Relaxed structures: CaCu2Si2

In CaCu2Si2, every Ca atom was replaced by La or Lu. Each began in the structure of CaCu2Si2, and the atoms and the lattice relaxed within its symmetry.

CaCu2Si2 (I4/mmm), relaxed in PBE (CP2K):
{"group": "I4/mmm", "cell": {"a": 4.092, "c": 9.908}, "sites": [["Ca", "2a", 0, 0, 0], ["Cu", "4d", 0, 0.5, 0.25], ["Si", "4e", 0, 0, 0.3804]]}

LaCu2Si2 (I4/mmm), relaxed in PBEsol (VASP):
{"group": "I4/mmm", "cell": {"a": 4.104, "c": 9.854}, "sites": [["Cu", "4d", 0, 0.5, 0.25], ["La", "2a", 0, 0, 0], ["Si", "4e", 0, 0, 0.3772]]}

LuCu2Si2 (I4/mmm), relaxed in PBEsol (VASP):
{"group": "I4/mmm", "cell": {"a": 3.865, "c": 9.923}, "sites": [["Cu", "4d", 0, 0.5, 0.25], ["Lu", "2a", 0, 0, 0], ["Si", "4e", 0, 0, 0.3839]]}

LuCu2Si2 (I4/mmm), held on the lattice of CaCu2Si2, relaxed in PBEsol (VASP):
{"group": "I4/mmm", "cell": {"a": 4.014, "c": 9.799}, "sites": [["Cu", "4d", 0, 0.5, 0.25], ["Lu", "2a", 0, 0, 0], ["Si", "4e", 0, 0, 0.381]]}
